Relaxed structures: Pt2Ag

The outermost plane of Ag on both faces of a (11-20) film of Pt2Ag was replaced by Li, Cu or Au. The film has 27 atoms in its cell. They relaxed, at the in-plane lattice that an earlier step gave it.

A (11-20) film of Pt2Ag, about 12 Å thick ({110} on the underlying cubic axes), relaxed in PBEsol:
27
Lattice="7.0186 0 0 0 4.7767 0 0 0 24.0312" pbc="T T F"
Ag 0 2.388 6.368
Pt 4.59 0.787 6.683
Pt 2.429 3.989 6.683
Ag 0 0 7.718
Pt 2.32 1.636 7.871
Pt 4.699 3.141 7.871
Ag 0 2.388 9.203
Pt 4.677 0.773 9.316
Pt 2.342 4.004 9.316
Ag 0 0 10.606
Pt 2.335 1.611 10.654
Pt 4.684 3.166 10.654
Pt 4.685 0.781 12.016
Ag 0 2.388 12.016
Pt 2.333 3.996 12.016
Ag 0 0 13.425
Pt 2.335 1.611 13.378
Pt 4.684 3.166 13.378
Pt 4.677 0.773 14.715
Pt 2.342 4.004 14.715
Ag 0 2.388 14.829
Pt 2.32 1.636 16.16
Pt 4.699 3.141 16.16
Ag 0 0 16.313
Pt 4.59 0.787 17.348
Pt 2.429 3.989 17.348
Ag 0 2.388 17.663

A (11-20) film of Pt2Ag, about 12 Å thick ({110} on the underlying cubic axes), relaxed in r2SCAN:
27
Lattice="7.0186 0 0 0 4.7767 0 0 0 24.0312" pbc="T T F"
Ag 0 2.388 6.257
Pt 4.588 0.795 6.625
Pt 2.43 3.981 6.625
Ag 0 0 7.648
Pt 2.311 1.634 7.83
Pt 4.707 3.143 7.83
Ag 0 2.388 9.16
Pt 4.68 0.775 9.284
Pt 2.339 4.001 9.284
Ag 0 0 10.586
Pt 2.329 1.609 10.642
Pt 4.689 3.168 10.642
Pt 4.689 0.781 12.016
Ag 0 2.388 12.016
Pt 2.329 3.996 12.016
Ag 0 0 13.445
Pt 2.329 1.609 13.389
Pt 4.689 3.168 13.389
Pt 4.68 0.775 14.747
Pt 2.339 4.001 14.747
Ag 0 2.388 14.871
Pt 2.311 1.634 16.201
Pt 4.707 3.143 16.201
Ag 0 0 16.384
Pt 4.588 0.795 17.406
Pt 2.43 3.981 17.406
Ag 0 2.388 17.774

A (11-20) film of Pt2Ag, about 12 Å thick ({110} on the underlying cubic axes), with Li for the outermost Ag, relaxed in PBEsol:
27
Lattice="7.0186 0 0 0 4.7767 0 0 0 24.2953" pbc="T T F"
Li 0 2.388 6.461
Pt 4.576 0.776 6.844
Pt 2.443 4.001 6.844
Ag 0 0 7.818
Pt 2.296 1.651 8
Pt 4.723 3.126 8
Ag 0 2.388 9.306
Pt 4.685 0.769 9.455
Pt 2.334 4.008 9.455
Ag 0 0 10.735
Pt 2.333 1.615 10.785
Pt 4.685 3.162 10.785
Pt 4.687 0.775 12.148
Ag 0 2.388 12.148
Pt 2.331 4.002 12.148
Pt 2.333 1.615 13.51
Pt 4.685 3.162 13.51
Ag 0 0 13.561
Pt 4.685 0.769 14.841
Pt 2.334 4.008 14.841
Ag 0 2.388 14.989
Pt 2.296 1.651 16.295
Pt 4.723 3.126 16.295
Ag 0 0 16.478
Pt 4.576 0.776 17.451
Pt 2.443 4.001 17.451
Li 0 2.388 17.834

A (11-20) film of Pt2Ag, about 12 Å thick ({110} on the underlying cubic axes), with Li for the outermost Ag, relaxed in r2SCAN:
27
Lattice="7.0186 0 0 0 4.7767 0 0 0 24.2953" pbc="T T F"
Li 0 2.388 6.376
Pt 4.578 0.785 6.786
Pt 2.44 3.992 6.786
Ag 0 0 7.748
Pt 2.282 1.648 7.949
Pt 4.737 3.128 7.949
Ag 0 2.388 9.275
Pt 4.685 0.771 9.421
Pt 2.333 4.005 9.421
Ag 0 0 10.716
Pt 2.329 1.613 10.773
Pt 4.689 3.164 10.773
Pt 4.69 0.774 12.148
Ag 0 2.388 12.148
Pt 2.328 4.002 12.148
Pt 2.329 1.613 13.522
Pt 4.689 3.164 13.522
Ag 0 0 13.579
Pt 4.685 0.771 14.874
Pt 2.333 4.005 14.874
Ag 0 2.388 15.021
Pt 2.282 1.648 16.346
Pt 4.737 3.128 16.346
Ag 0 0 16.547
Pt 4.578 0.785 17.509
Pt 2.44 3.992 17.509
Li 0 2.388 17.92

A (11-20) film of Pt2Ag, about 12 Å thick ({110} on the underlying cubic axes), with Cu for the outermost Ag, relaxed in PBEsol:
27
Lattice="7.0186 0 0 0 4.7767 0 0 0 24.2953" pbc="T T F"
Pt 4.593 0.798 6.82
Cu 0 2.388 6.805
Pt 2.425 3.978 6.82
Ag 0 0 7.812
Pt 2.286 1.636 7.974
Pt 4.732 3.141 7.974
Pt 4.671 0.774 9.443
Ag 0 2.388 9.374
Pt 2.348 4.002 9.443
Ag 0 0 10.737
Pt 2.34 1.608 10.782
Pt 4.678 3.169 10.782
Pt 4.685 0.783 12.148
Ag 0 2.388 12.148
Pt 2.334 3.993 12.148
Pt 2.34 1.608 13.513
Pt 4.678 3.169 13.513
Ag 0 0 13.558
Pt 4.671 0.774 14.852
Ag 0 2.388 14.922
Pt 2.348 4.002 14.852
Pt 2.286 1.636 16.321
Pt 4.732 3.141 16.321
Ag 0 0 16.484
Pt 4.593 0.798 17.475
Cu 0 2.388 17.49
Pt 2.425 3.978 17.475

A (11-20) film of Pt2Ag, about 12 Å thick ({110} on the underlying cubic axes), with Cu for the outermost Ag, relaxed in r2SCAN:
27
Lattice="7.0186 0 0 0 4.7767 0 0 0 24.2953" pbc="T T F"
Cu 0 2.388 6.731
Pt 4.597 0.806 6.761
Pt 2.421 3.971 6.761
Ag 0 0 7.745
Pt 2.278 1.633 7.925
Pt 4.741 3.144 7.925
Ag 0 2.388 9.334
Pt 4.672 0.777 9.41
Pt 2.347 3.999 9.41
Ag 0 0 10.719
Pt 2.335 1.606 10.77
Pt 4.683 3.171 10.77
Pt 4.687 0.784 12.148
Ag 0 2.388 12.148
Pt 2.332 3.993 12.148
Pt 2.335 1.606 13.525
Pt 4.683 3.171 13.525
Ag 0 0 13.576
Pt 4.672 0.777 14.886
Pt 2.347 3.999 14.886
Ag 0 2.388 14.961
Pt 2.278 1.633 16.37
Pt 4.741 3.144 16.37
Ag 0 0 16.551
Pt 4.597 0.806 17.535
Pt 2.421 3.971 17.535
Cu 0 2.388 17.564

A (11-20) film of Pt2Ag, about 12 Å thick ({110} on the underlying cubic axes), with Au for the outermost Ag, relaxed in PBEsol:
27
Lattice="7.0186 0 0 0 4.7767 0 0 0 24.2953" pbc="T T F"
Au 0 2.388 6.561
Pt 4.607 0.803 6.799
Pt 2.411 3.974 6.799
Ag 0 0 7.874
Pt 2.328 1.622 7.994
Pt 4.691 3.155 7.994
Pt 4.669 0.778 9.443
Ag 0 2.388 9.361
Pt 2.349 3.999 9.443
Ag 0 0 10.742
Pt 2.336 1.606 10.784
Pt 4.683 3.17 10.784
Pt 4.682 0.787 12.148
Ag 0 2.388 12.148
Pt 2.336 3.989 12.148
Pt 2.336 1.606 13.511
Pt 4.683 3.17 13.511
Ag 0 0 13.553
Pt 4.669 0.778 14.852
Ag 0 2.388 14.934
Pt 2.349 3.999 14.852
Pt 2.328 1.622 16.301
Pt 4.691 3.155 16.301
Ag 0 0 16.421
Pt 4.607 0.803 17.497
Pt 2.411 3.974 17.497
Au 0 2.388 17.734

A (11-20) film of Pt2Ag, about 12 Å thick ({110} on the underlying cubic axes), with Au for the outermost Ag, relaxed in r2SCAN:
27
Lattice="7.0186 0 0 0 4.7767 0 0 0 24.2953" pbc="T T F"
Au 0 2.388 6.461
Pt 4.605 0.812 6.738
Pt 2.413 3.965 6.738
Ag 0 0 7.809
Pt 2.322 1.618 7.955
Pt 4.697 3.159 7.955
Ag 0 2.388 9.317
Pt 4.672 0.781 9.411
Pt 2.347 3.996 9.411
Ag 0 0 10.722
Pt 2.331 1.605 10.773
Pt 4.688 3.172 10.773
Pt 4.686 0.788 12.148
Ag 0 2.388 12.148
Pt 2.333 3.989 12.148
Pt 2.331 1.605 13.522
Pt 4.688 3.172 13.522
Ag 0 0 13.574
Pt 4.672 0.781 14.885
Pt 2.347 3.996 14.885
Ag 0 2.388 14.979
Pt 2.322 1.618 16.341
Pt 4.697 3.159 16.341
Ag 0 0 16.487
Pt 4.605 0.812 17.558
Pt 2.413 3.965 17.558
Au 0 2.388 17.835
